Relaxed structures: CaO

In CaO, a fraction x of the O atoms was replaced by Te. Every composition used one cell of 8 atoms with 4 of these sites, and the atoms and the lattice relaxed.

CaO (Fm-3m), relaxed in SOGGA (VASP):
{"group": "Fm-3m", "cell": {"a": 4.77}, "sites": [["Ca", "4a", 0, 0, 0], ["O", "4b", 0, 0, 0.5]]}

CaO (Fm-3m), relaxed in MS2 (VASP):
{"group": "Fm-3m", "cell": {"a": 4.783}, "sites": [["Ca", "4a", 0, 0, 0], ["O", "4b", 0, 0, 0.5]]}

Ca4TeO3 (Pm-3m), unstable to distortion according to a learned potential, relaxed in PBEsol (VASP):
{"group": "Pm-3m", "cell": {"a": 5.359}, "sites": [["Ca", "1a", 0, 0, 0], ["Ca", "3c", 0, 0.5, 0.5], ["O", "3d", 0, 0, 0.5], ["Te", "1b", 0.5, 0.5, 0.5]]}

Ca4TeO3 (Pm-3m), unstable to distortion according to a learned potential, relaxed in SOGGA (VASP):
{"group": "Pm-3m", "cell": {"a": 5.351}, "sites": [["Ca", "1a", 0, 0, 0], ["Ca", "3c", 0, 0.5, 0.5], ["O", "3d", 0, 0, 0.5], ["Te", "1b", 0.5, 0.5, 0.5]]}

Ca2TeO (P4/mmm), relaxed in r2SCAN (VASP):
{"group": "P4/mmm", "cell": {"a": 4.122, "c": 5.831}, "sites": [["Ca", "1a", 0, 0, 0], ["Ca", "1d", 0.5, 0.5, 0.5], ["O", "1c", 0.5, 0.5, 0], ["Te", "1b", 0, 0, 0.5]]}

Ca2TeO (P4/mmm), relaxed in PBEsol (VASP):
{"group": "P4/mmm", "cell": {"a": 4.074, "c": 5.777}, "sites": [["Ca", "1a", 0, 0, 0], ["Ca", "1d", 0.5, 0.5, 0.5], ["O", "1c", 0.5, 0.5, 0], ["Te", "1b", 0, 0, 0.5]]}

Ca2TeO (P4/mmm), relaxed in SOGGA (VASP):
{"group": "P4/mmm", "cell": {"a": 4.065, "c": 5.768}, "sites": [["Ca", "1a", 0, 0, 0], ["Ca", "1d", 0.5, 0.5, 0.5], ["O", "1c", 0.5, 0.5, 0], ["Te", "1b", 0, 0, 0.5]]}

Ca4Te3O (Pm-3m), unstable to distortion according to a learned potential, relaxed in PBEsol (VASP):
{"group": "Pm-3m", "cell": {"a": 6.067}, "sites": [["Ca", "1b", 0.5, 0.5, 0.5], ["Ca", "3d", 0, 0, 0.5], ["O", "1a", 0, 0, 0], ["Te", "3c", 0, 0.5, 0.5]]}

Ca4Te3O (Pm-3m), unstable to distortion according to a learned potential, relaxed in SOGGA (VASP):
{"group": "Pm-3m", "cell": {"a": 6.051}, "sites": [["Ca", "1b", 0.5, 0.5, 0.5], ["Ca", "3d", 0, 0, 0.5], ["O", "1a", 0, 0, 0], ["Te", "3c", 0, 0.5, 0.5]]}

CaTe (Fm-3m), relaxed in r2SCAN (VASP):
{"group": "Fm-3m", "cell": {"a": 6.389}, "sites": [["Ca", "4a", 0, 0, 0], ["Te", "4b", 0, 0, 0.5]]}

CaTe (Fm-3m), relaxed in SOGGA (VASP):
{"group": "Fm-3m", "cell": {"a": 6.278}, "sites": [["Ca", "4a", 0, 0, 0], ["Te", "4b", 0, 0, 0.5]]}

CaTe (Fm-3m), relaxed in MS2 (VASP):
{"group": "Fm-3m", "cell": {"a": 6.37}, "sites": [["Ca", "4a", 0, 0, 0], ["Te", "4b", 0, 0, 0.5]]}
